Relaxed structures: Pb5SSe4

In Pb5SSe4, every Pb atom was replaced by Mg, Zn, Ge or Cd. Each began in the structure of Pb5SSe4, and the atoms and the lattice relaxed within its symmetry.

Pb5SSe4 (I4/mmm), relaxed in r2SCAN (our DFT code):
{"group": "I4/mmm", "cell": {"a": 4.342, "c": 30.681}, "sites": [["Pb", "2a", 0, 0, 0], ["Pb", "4e", 0, 0, 0.2003], ["Pb", "4e", 0, 0, 0.4025], ["S", "2b", 0, 0, 0.5], ["Se", "4e", 0, 0, 0.0994], ["Se", "4e", 0, 0, 0.3008]]}

Pb5SSe4 (I4/mmm), relaxed in BEEF-vdW (VASP):
{"group": "I4/mmm", "cell": {"a": 4.409, "c": 31.155}, "sites": [["Pb", "2a", 0, 0, 0], ["Pb", "4e", 0, 0, 0.2003], ["Pb", "4e", 0, 0, 0.4027], ["S", "2b", 0, 0, 0.5], ["Se", "4e", 0, 0, 0.0993], ["Se", "4e", 0, 0, 0.3008]]}

Pb5SSe4 (I4/mmm), relaxed in SCAN (VASP):
{"group": "I4/mmm", "cell": {"a": 4.322, "c": 30.54}, "sites": [["Pb", "2a", 0, 0, 0], ["Pb", "4e", 0, 0, 0.2003], ["Pb", "4e", 0, 0, 0.4025], ["S", "2b", 0, 0, 0.5], ["Se", "4e", 0, 0, 0.0994], ["Se", "4e", 0, 0, 0.3008]]}

Mg5SSe4 (I4/mmm), relaxed in BEEF-vdW (VASP):
{"group": "I4/mmm", "cell": {"a": 3.871, "c": 27.345}, "sites": [["Mg", "2a", 0, 0, 0], ["Mg", "4e", 0, 0, 0.2002], ["Mg", "4e", 0, 0, 0.4045], ["S", "2b", 0, 0, 0.5], ["Se", "4e", 0, 0, 0.0984], ["Se", "4e", 0, 0, 0.3013]]}

Zn5SSe4 (I4/mmm), unstable to distortion according to a learned potential, relaxed in PBEsol (VASP):
{"group": "I4/mmm", "cell": {"a": 3.69, "c": 26.282}, "sites": [["S", "2b", 0, 0, 0.5], ["Se", "4e", 0, 0, 0.0982], ["Se", "4e", 0, 0, 0.3011], ["Zn", "2a", 0, 0, 0], ["Zn", "4e", 0, 0, 0.2008], ["Zn", "4e", 0, 0, 0.4053]]}

Zn5SSe4 (I4/mmm), unstable to distortion according to a learned potential, relaxed in BEEF-vdW (VASP):
{"group": "I4/mmm", "cell": {"a": 3.788, "c": 27.118}, "sites": [["S", "2b", 0, 0, 0.5], ["Se", "4e", 0, 0, 0.0972], ["Se", "4e", 0, 0, 0.301], ["Zn", "2a", 0, 0, 0], ["Zn", "4e", 0, 0, 0.2026], ["Zn", "4e", 0, 0, 0.4071]]}

Ge5SSe4 (I4/mmm), unstable to distortion according to a learned potential, relaxed in PBEsol (VASP):
{"group": "I4/mmm", "cell": {"a": 3.906, "c": 27.595}, "sites": [["Ge", "2a", 0, 0, 0], ["Ge", "4e", 0, 0, 0.2008], ["Ge", "4e", 0, 0, 0.4034], ["S", "2b", 0, 0, 0.5], ["Se", "4e", 0, 0, 0.0992], ["Se", "4e", 0, 0, 0.3006]]}

Ge5SSe4 (I4/mmm), unstable to distortion according to a learned potential, relaxed in BEEF-vdW (VASP):
{"group": "I4/mmm", "cell": {"a": 4.026, "c": 28.514}, "sites": [["Ge", "2a", 0, 0, 0], ["Ge", "4e", 0, 0, 0.2027], ["Ge", "4e", 0, 0, 0.4049], ["S", "2b", 0, 0, 0.5], ["Se", "4e", 0, 0, 0.0982], ["Se", "4e", 0, 0, 0.2994]]}

Cd5SSe4 (I4/mmm), relaxed in PBEsol (VASP):
{"group": "I4/mmm", "cell": {"a": 3.958, "c": 27.978}, "sites": [["Cd", "2a", 0, 0, 0], ["Cd", "4e", 0, 0, 0.2003], ["Cd", "4e", 0, 0, 0.4038], ["S", "2b", 0, 0, 0.5], ["Se", "4e", 0, 0, 0.0987], ["Se", "4e", 0, 0, 0.3012]]}

Cd5SSe4 (I4/mmm), relaxed in BEEF-vdW (VASP):
{"group": "I4/mmm", "cell": {"a": 4.069, "c": 28.756}, "sites": [["Cd", "2a", 0, 0, 0], ["Cd", "4e", 0, 0, 0.2004], ["Cd", "4e", 0, 0, 0.4042], ["S", "2b", 0, 0, 0.5], ["Se", "4e", 0, 0, 0.0983], ["Se", "4e", 0, 0, 0.3012]]}

Cd5SSe4 (I4/mmm), relaxed in SCAN (VASP):
{"group": "I4/mmm", "cell": {"a": 3.988, "c": 28.106}, "sites": [["Cd", "2a", 0, 0, 0], ["Cd", "4e", 0, 0, 0.2001], ["Cd", "4e", 0, 0, 0.4037], ["S", "2b", 0, 0, 0.5], ["Se", "4e", 0, 0, 0.0985], ["Se", "4e", 0, 0, 0.301]]}
